Relaxed structures: Ge2STe

Biaxial strain was applied to Ge2STe in the (100) plane. Positive strain is tensile. Indices refer to the conventional cell of the ordered crystal (Pm). The atoms and the rest of the lattice relaxed, so that the only stress is the imposed one.

Ge2STe (Pm), -1.6% biaxial strain in the (100) plane, relaxed in PBE (VASP):
{"group": "Pm", "cell": {"a": 4.421, "b": 3.94, "c": 5.924, "beta": 96.8}, "sites": [["Ge", "1a", 0.995, 0, 0.0371], ["Ge", "1b", 0.4596, 0.5, 0.4805], ["S", "1a", 0.0973, 0, 0.4501], ["Te", "1b", 0.5321, 0.5, 0.9903]]}

Ge2STe (Pm), -0.8% biaxial strain in the (100) plane, relaxed in PBE (VASP):
{"group": "Pm", "cell": {"a": 4.396, "b": 3.972, "c": 5.973, "beta": 96.93}, "sites": [["Ge", "1a", 0.9949, 0, 0.0391], ["Ge", "1b", 0.4602, 0.5, 0.4789], ["S", "1a", 0.098, 0, 0.4486], ["Te", "1b", 0.531, 0.5, 0.9914]]}

Ge2STe (Pm), +0.8% biaxial strain in the (100) plane, relaxed in PBE (VASP):
{"group": "Pm", "cell": {"a": 4.356, "b": 4.036, "c": 6.068, "beta": 96.79}, "sites": [["Ge", "1a", 0.9929, 0, 0.0444], ["Ge", "1b", 0.4611, 0.5, 0.4709], ["S", "1a", 0.1003, 0, 0.4458], ["Te", "1b", 0.5297, 0.5, 0.9969]]}

Ge2STe (Pm), +1.6% biaxial strain in the (100) plane, relaxed in PBE (VASP):
{"group": "Pm", "cell": {"a": 4.338, "b": 4.068, "c": 6.116, "beta": 96.57}, "sites": [["Ge", "1a", 0.9924, 0, 0.0473], ["Ge", "1b", 0.461, 0.5, 0.4662], ["S", "1a", 0.1008, 0, 0.4445], ["Te", "1b", 0.5298, 0.5, 0.0001]]}

Ge2STe (Pm), +1.6% biaxial strain in the (100) plane, other dimensions held, relaxed in PBE (VASP):
{"group": "Pm", "cell": {"a": 4.378, "b": 4.068, "c": 6.117, "beta": 97.13}, "sites": [["Ge", "1a", 0.9882, 0, 0.0464], ["Ge", "1b", 0.4615, 0.5, 0.4666], ["S", "1a", 0.1047, 0, 0.4435], ["Te", "1b", 0.5295, 0.5, 0.0016]]}
